Relaxed structures: Ba3Nb2O8

In Ba3Nb2O8, one Nb atom in 4 was replaced by Na, Sc or Au. All runs used one cell of 26 atoms, in which the atoms and the lattice relaxed.

Ba3Nb2O8 (R-3m), relaxed in BEEF-vdW (VASP):
{"group": "R-3m", "cell": {"a": 6.169, "c": 21.447}, "sites": [["Ba", "3a", 0, 0, 0], ["Ba", "6c", 0, 0, 0.1992], ["Nb", "6c", 0, 0, 0.4057], ["O", "6c", 0, 0, 0.3199], ["O", "18h", 0.0033, 0.5016, 0.2325]]}

Na substituting for Nb in Ba3Nb2O8 (R-3m), 1 in 4, spin-polarized, relaxed in r2SCAN (our DFT code):
26
Lattice="2.9949 -5.1872 0 2.9949 5.1872 0 0 3.4582 14.699" pbc="T T T"
O 2.995 1.729 0.227
Na 2.995 -1.729 1.706
O 2.995 -3.905 2.304
O 1.11 -0.641 2.304
O 4.88 -0.641 2.304
Ba 2.995 1.729 2.892
Ba 2.995 5.187 4.618
O 2.995 0.004 5.126
O 1.501 2.592 5.126
O 4.489 2.592 5.126
Nb 2.995 -1.729 5.775
O 2.995 5.187 7.152
Ba 2.995 1.729 7.367
O 2.995 -1.729 7.623
Nb 2.995 5.187 8.981
O 1.514 0.874 9.579
O 4.476 0.874 9.579
O 2.995 3.44 9.579
Ba 2.995 -1.729 10.263
Ba 2.995 1.729 11.68
O 1.499 4.324 12.412
O 4.49 4.324 12.412
O 2.995 6.914 12.412
Nb 2.995 5.187 13.075
O 2.995 1.729 14.232
Ba 2.995 -1.729 14.584

Na substituting for Nb in Ba3Nb2O8 (R-3m), 1 in 4, spin-polarized, relaxed in PBEsol (our DFT code):
26
Lattice="2.9695 -5.1433 0 2.9695 5.1433 0 0 3.4288 14.5667" pbc="T T T"
O 2.969 1.714 0.243
Na 2.969 -1.714 1.681
O 2.969 -3.884 2.283
O 1.091 -0.63 2.283
O 4.848 -0.63 2.283
Ba 2.969 1.714 2.879
Ba 2.969 5.143 4.573
O 2.969 0.017 5.073
O 1.499 2.563 5.073
O 4.44 2.563 5.073
Nb 2.969 -1.714 5.722
O 2.969 5.143 7.077
Ba 2.969 1.714 7.306
O 2.969 -1.714 7.568
Nb 2.969 5.143 8.903
O 1.513 0.874 9.497
O 4.426 0.874 9.497
O 2.969 3.396 9.497
Ba 2.969 -1.714 10.174
Ba 2.969 1.714 11.578
O 1.476 4.281 12.296
O 4.463 4.281 12.296
O 2.969 6.868 12.296
Nb 2.969 5.143 12.961
O 2.969 1.714 14.086
Ba 2.969 -1.714 14.451

Na substituting for Nb in Ba3Nb2O8 (R-3m), 1 in 4, spin-polarized, relaxed in BEEF-vdW (VASP):
26
Lattice="3.0594 -5.2991 0 3.0594 5.2991 0 0 3.5327 14.7404" pbc="T T T"
O 3.059 1.766 0.225
Na 3.059 -1.766 1.696
O 3.059 -3.969 2.313
O 1.152 -0.665 2.313
O 4.967 -0.665 2.313
Ba 3.059 1.766 2.917
Ba 3.059 5.299 4.628
O 3.059 -0.015 5.151
O 1.517 2.657 5.151
O 4.602 2.657 5.151
Nb 3.059 -1.766 5.79
O 3.059 5.299 7.18
Ba 3.059 1.766 7.39
O 3.059 -1.766 7.642
Nb 3.059 5.299 9.012
O 1.531 0.884 9.598
O 4.588 0.884 9.598
O 3.059 3.532 9.598
Ba 3.059 -1.766 10.296
Ba 3.059 1.766 11.697
O 1.548 4.426 12.455
O 4.571 4.426 12.455
O 3.059 7.045 12.455
Nb 3.059 5.299 13.108
O 3.059 1.766 14.245
Ba 3.059 -1.766 14.62

Sc substituting for Nb in Ba3Nb2O8 (R-3m), 1 in 4, spin-polarized, relaxed in r2SCAN (our DFT code):
26
Lattice="3.0072 -5.2087 0 3.0072 5.2087 0 0 3.4724 14.4712" pbc="T T T"
O 3.007 1.736 0.257
Sc 3.007 -1.736 1.481
O 3.007 -3.565 2.296
O 1.424 -0.822 2.296
O 4.591 -0.822 2.296
Ba 3.007 1.736 2.894
Ba 3.007 5.209 4.408
O 3.007 0.004 5.054
O 1.507 2.602 5.054
O 4.507 2.602 5.054
Nb 3.007 -1.736 5.68
O 3.007 5.209 6.984
Ba 3.007 1.736 7.241
O 3.007 -1.736 7.523
Nb 3.007 5.209 8.816
O 1.51 0.872 9.435
O 4.505 0.872 9.435
O 3.007 3.465 9.435
Ba 3.007 -1.736 10.105
Ba 3.007 1.736 11.548
O 1.5 4.339 12.255
O 4.514 4.339 12.255
O 3.007 6.949 12.255
Nb 3.007 5.209 12.892
O 3.007 1.736 14.083
Ba 3.007 -1.736 14.329

Sc substituting for Nb in Ba3Nb2O8 (R-3m), 1 in 4, spin-polarized, relaxed in PBEsol (our DFT code):
26
Lattice="2.9845 -5.1693 0 2.9845 5.1693 0 0 3.4462 14.3055" pbc="T T T"
O 2.984 1.723 0.273
Sc 2.984 -1.723 1.501
O 2.984 -3.544 2.257
O 1.407 -0.813 2.257
O 4.562 -0.813 2.257
Ba 2.984 1.723 2.863
Ba 2.984 5.169 4.325
O 2.984 0.019 4.991
O 1.508 2.575 4.991
O 4.461 2.575 4.991
Nb 2.984 -1.723 5.609
O 2.984 5.169 6.883
Ba 2.984 1.723 7.152
O 2.984 -1.723 7.449
Nb 2.984 5.169 8.711
O 1.51 0.872 9.328
O 4.459 0.872 9.328
O 2.984 3.426 9.328
Ba 2.984 -1.723 10.003
Ba 2.984 1.723 11.401
O 1.477 4.299 12.114
O 4.492 4.299 12.114
O 2.984 6.91 12.114
Nb 2.984 5.169 12.746
O 2.984 1.723 13.912
Ba 2.984 -1.723 14.225

Sc substituting for Nb in Ba3Nb2O8 (R-3m), 1 in 4, spin-polarized, relaxed in BEEF-vdW (VASP):
26
Lattice="3.077 -5.3295 0 3.077 5.3295 0 0 3.553 14.4697" pbc="T T T"
O 3.077 1.777 0.255
Sc 3.077 -1.777 1.524
O 3.077 -3.627 2.287
O 1.475 -0.851 2.287
O 4.679 -0.851 2.287
Ba 3.077 1.777 2.903
Ba 3.077 5.33 4.367
O 3.077 -0.014 5.064
O 1.526 2.672 5.064
O 4.628 2.672 5.064
Nb 3.077 -1.777 5.673
O 3.077 5.33 6.979
Ba 3.077 1.777 7.229
O 3.077 -1.777 7.52
Nb 3.077 5.33 8.813
O 1.528 0.882 9.422
O 4.626 0.882 9.422
O 3.077 3.565 9.422
Ba 3.077 -1.777 10.111
Ba 3.077 1.777 11.517
O 1.55 4.448 12.267
O 4.604 4.448 12.267
O 3.077 7.092 12.267
Nb 3.077 5.33 12.886
O 3.077 1.777 14.077
Ba 3.077 -1.777 14.366

Sc substituting for Nb in Ba3Nb2O8 (R-3m), 1 in 4, spin-polarized, relaxed in HSE06 (our DFT code):
26
Lattice="3.0214 -5.2331 0 3.0214 5.2331 0 0 3.4888 14.4066" pbc="T T T"
O 3.021 1.744 0.255
Sc 3.021 -1.744 1.446
O 3.021 -3.584 2.291
O 1.429 -0.825 2.291
O 4.614 -0.825 2.291
Ba 3.021 1.744 2.898
Ba 3.021 5.233 4.4
O 3.021 -0.011 5.043
O 1.502 2.622 5.043
O 4.541 2.622 5.043
Nb 3.021 -1.744 5.662
O 3.021 5.233 6.958
Ba 3.021 1.744 7.215
O 3.021 -1.744 7.491
Nb 3.021 5.233 8.777
O 1.505 0.869 9.385
O 4.537 0.869 9.385
O 3.021 3.495 9.385
Ba 3.021 -1.744 10.057
Ba 3.021 1.744 11.5
O 1.521 4.367 12.205
O 4.522 4.367 12.205
O 3.021 6.966 12.205
Nb 3.021 5.233 12.839
O 3.021 1.744 14.013
Ba 3.021 -1.744 14.205

Au substituting for Nb in Ba3Nb2O8 (R-3m), 1 in 4, spin-polarized, relaxed in r2SCAN (our DFT code):
26
Lattice="3.0139 -5.2202 0 3.0139 5.2202 0 0 3.4801 14.3754" pbc="T T T"
O 3.014 1.74 0.258
Au 3.014 -1.74 1.651
O 3.014 -3.611 2.214
O 1.394 -0.805 2.214
O 4.634 -0.805 2.214
Ba 3.014 1.74 2.837
Ba 3.014 5.22 4.398
O 3.014 0.004 5.006
O 1.511 2.608 5.006
O 4.517 2.608 5.006
Nb 3.014 -1.74 5.626
O 3.014 5.22 6.928
Ba 3.014 1.74 7.189
O 3.014 -1.74 7.466
Nb 3.014 5.22 8.766
O 1.512 0.873 9.376
O 4.516 0.873 9.376
O 3.014 3.474 9.376
Ba 3.014 -1.74 10.059
Ba 3.014 1.74 11.487
O 1.506 4.35 12.164
O 4.521 4.35 12.164
O 3.014 6.961 12.164
Nb 3.014 5.22 12.8
O 3.014 1.74 14.008
Ba 3.014 -1.74 14.315

Au substituting for Nb in Ba3Nb2O8 (R-3m), 1 in 4, spin-polarized, relaxed in PBEsol (our DFT code):
26
Lattice="2.9843 -5.1689 0 2.9843 5.1689 0 0 3.446 14.2552" pbc="T T T"
O 2.984 1.723 0.267
Au 2.984 -1.723 1.642
O 2.984 -3.602 2.19
O 1.357 -0.783 2.19
O 4.612 -0.783 2.19
Ba 2.984 1.723 2.813
Ba 2.984 5.169 4.36
O 2.984 0.019 4.957
O 1.509 2.575 4.957
O 4.46 2.575 4.957
Nb 2.984 -1.723 5.577
O 2.984 5.169 6.862
Ba 2.984 1.723 7.132
O 2.984 -1.723 7.415
Nb 2.984 5.169 8.698
O 1.511 0.872 9.306
O 4.458 0.872 9.306
O 2.984 3.424 9.306
Ba 2.984 -1.723 9.978
Ba 2.984 1.723 11.401
O 1.479 4.3 12.057
O 4.49 4.3 12.057
O 2.984 6.908 12.057
Nb 2.984 5.169 12.692
O 2.984 1.723 13.888
Ba 2.984 -1.723 14.192

Au substituting for Nb in Ba3Nb2O8 (R-3m), 1 in 4, spin-polarized, relaxed in BEEF-vdW (VASP):
26
Lattice="3.0699 -5.3172 0 3.0699 5.3172 0 0 3.5448 14.4619" pbc="T T T"
O 3.07 1.772 0.247
Au 3.07 -1.772 1.652
O 3.07 -3.683 2.232
O 1.415 -0.817 2.232
O 4.725 -0.817 2.232
Ba 3.07 1.772 2.857
Ba 3.07 5.317 4.433
O 3.07 -0.01 5.052
O 1.526 2.664 5.052
O 4.614 2.664 5.052
Nb 3.07 -1.772 5.663
O 3.07 5.317 6.981
Ba 3.07 1.772 7.227
O 3.07 -1.772 7.509
Nb 3.07 5.317 8.822
O 1.527 0.882 9.424
O 4.613 0.882 9.424
O 3.07 3.554 9.424
Ba 3.07 -1.772 10.12
Ba 3.07 1.772 11.533
O 1.547 4.438 12.242
O 4.593 4.438 12.242
O 3.07 7.076 12.242
Nb 3.07 5.317 12.87
O 3.07 1.772 14.072
Ba 3.07 -1.772 14.397
